Relaxed structures: Ta3Pt4

The outermost plane of Ta on both faces of a (110) film of Ta3Pt4 was replaced by Ti, Nb or Mo. The film has 21 atoms in its cell. They relaxed, at the in-plane lattice that an earlier step gave it.

A (110) film of Ta3Pt4, about 7 Å thick, relaxed in PBEsol:
21
Lattice="4.7407 0 0 -2.3703 10.1054 0 0 0 17.7407" pbc="T T F"
Pt 0 1.364 6.55
Pt 2.37 2.986 6.5
Pt 0 7.12 6.5
Pt 2.37 8.742 6.55
Ta 2.37 0 6.561
Ta 0 4.144 6.616
Ta 2.37 5.961 6.616
Ta 0 0 8.87
Pt 2.37 1.359 8.87
Pt 0 2.87 8.87
Ta 2.37 4.167 8.87
Ta 0 5.938 8.87
Pt 2.37 7.235 8.87
Pt 0 8.746 8.87
Ta 0 4.144 11.124
Ta 2.37 5.961 11.124
Ta 2.37 0 11.18
Pt 0 1.364 11.191
Pt 2.37 2.986 11.241
Pt 0 7.12 11.241
Pt 2.37 8.742 11.191

A (110) film of Ta3Pt4, about 7 Å thick, with Ti for the outermost Ta, relaxed in PBEsol:
21
Lattice="4.7407 0 0 -2.3703 10.1054 0 0 0 17.7408" pbc="T T F"
Pt 2.37 3.064 6.535
Pt 0 7.041 6.535
Ti 2.37 0 6.616
Pt 0 1.35 6.596
Pt 2.37 8.755 6.596
Ti 0 4.116 6.651
Ti 2.37 5.989 6.651
Ta 0 0 8.87
Pt 2.37 1.363 8.87
Pt 0 2.942 8.87
Ta 2.37 4.198 8.87
Ta 0 5.907 8.87
Pt 2.37 7.163 8.87
Pt 0 8.742 8.87
Ti 2.37 0 11.125
Pt 0 1.35 11.144
Ti 0 4.116 11.09
Ti 2.37 5.989 11.09
Pt 2.37 8.755 11.144
Pt 2.37 3.064 11.205
Pt 0 7.041 11.205

A (110) film of Ta3Pt4, about 7 Å thick, with Nb for the outermost Ta, relaxed in PBEsol:
21
Lattice="4.7407 0 0 -2.3703 10.1054 0 0 0 17.7408" pbc="T T F"
Nb 2.37 0 6.545
Pt 2.37 2.968 6.524
Pt 0 7.138 6.524
Pt 0 1.364 6.56
Nb 0 4.154 6.597
Nb 2.37 5.952 6.597
Pt 2.37 8.741 6.56
Ta 0 0 8.87
Pt 2.37 1.357 8.87
Pt 0 2.881 8.87
Ta 2.37 4.165 8.87
Ta 0 5.941 8.87
Pt 2.37 7.224 8.87
Pt 0 8.749 8.87
Nb 0 4.154 11.144
Nb 2.37 5.952 11.144
Nb 2.37 0 11.196
Pt 0 1.364 11.181
Pt 2.37 2.968 11.216
Pt 0 7.138 11.216
Pt 2.37 8.741 11.181

A (110) film of Ta3Pt4, about 7 Å thick, with Mo for the outermost Ta, spin-polarized, relaxed in PBEsol:
21
Lattice="4.7407 0 0 -2.3703 10.1054 0 0 0 17.7408" pbc="T T F"
Mo 2.37 0 6.617
Pt 0 1.394 6.585
Pt 2.37 2.932 6.553
Pt 0 7.173 6.553
Pt 2.37 8.711 6.585
Mo 0 4.267 6.693
Mo 2.37 5.838 6.693
Ta 0 0 8.87
Pt 2.37 1.371 8.87
Pt 0 2.892 8.87
Ta 2.37 4.161 8.87
Ta 0 5.945 8.87
Pt 2.37 7.213 8.87
Pt 0 8.734 8.87
Mo 0 4.267 11.048
Mo 2.37 5.838 11.048
Mo 2.37 0 11.124
Pt 0 1.394 11.156
Pt 2.37 2.932 11.188
Pt 0 7.173 11.188
Pt 2.37 8.711 11.156
